Relaxed structures: GaAlPSb

One point defect at a time was put into GaAlPSb: Sb-on-Ga antisite; P vacancy; Sb vacancy. The perfect cell has 28 atoms. Its lattice was held, and the atoms relaxed.

A neutral Sb-on-Ga antisite in GaAlPSb (R3m), 28-atom cell, relaxed in PBE (VASP):
{"group": "R3", "cell": {"a": 10.997, "c": 20.417}, "sites": [["Al", "3a", 0, 0, 0.8483], ["Al", "9b", 0.05, 0.8049, 0.514], ["Al", "9b", 0.1392, 0.4248, 0.8498], ["Ga", "9b", 0.0366, 0.8085, 0.0318], ["Ga", "9b", 0.1446, 0.4378, 0.3624], ["P", "3a", 0, 0, 0.732], ["P", "9b", 0.0559, 0.7851, 0.3987], ["P", "9b", 0.1381, 0.4316, 0.7332], ["Sb", "3a", 0, 0, 0.2309], ["Sb", "3a", 0, 0, 0.3732], ["Sb", "9b", 0.0482, 0.8121, 0.9013], ["Sb", "9b", 0.1463, 0.4324, 0.2307]]}

A neutral P vacancy in GaAlPSb (R3m), 28-atom cell, relaxed in PBE (VASP):
{"group": "R3", "cell": {"a": 10.997, "c": 20.417}, "sites": [["Al", "3a", 0, 0, 0.6053], ["Al", "9b", 0.0539, 0.8114, 0.3755], ["Al", "9b", 0.1433, 0.4207, 0.7092], ["Ga", "3a", 0, 0, 0.2264], ["Ga", "9b", 0.0422, 0.8107, 0.8898], ["Ga", "9b", 0.1405, 0.4231, 0.2324], ["P", "9b", 0.0412, 0.8082, 0.259], ["P", "9b", 0.1409, 0.433, 0.5931], ["Sb", "3a", 0, 0, 0.0947], ["Sb", "9b", 0.0363, 0.8387, 0.7546], ["Sb", "9b", 0.145, 0.4237, 0.0976]]}

A neutral Sb vacancy in GaAlPSb (R3m), 28-atom cell, relaxed in PBE (VASP):
{"group": "R3", "cell": {"a": 10.997, "c": 20.417}, "sites": [["Al", "3a", 0, 0, 0.8471], ["Al", "9b", 0.0619, 0.8161, 0.5181], ["Al", "9b", 0.1783, 0.0331, 0.1804], ["Ga", "3a", 0, 0, 0.3918], ["Ga", "9b", 0.0496, 0.8135, 0.0271], ["Ga", "9b", 0.1382, 0.4268, 0.3642], ["P", "3a", 0, 0, 0.7302], ["P", "9b", 0.0485, 0.8085, 0.4005], ["P", "9b", 0.1492, 0.4346, 0.7319], ["Sb", "9b", 0.0688, 0.8135, 0.8955], ["Sb", "9b", 0.1407, 0.4087, 0.2316]]}
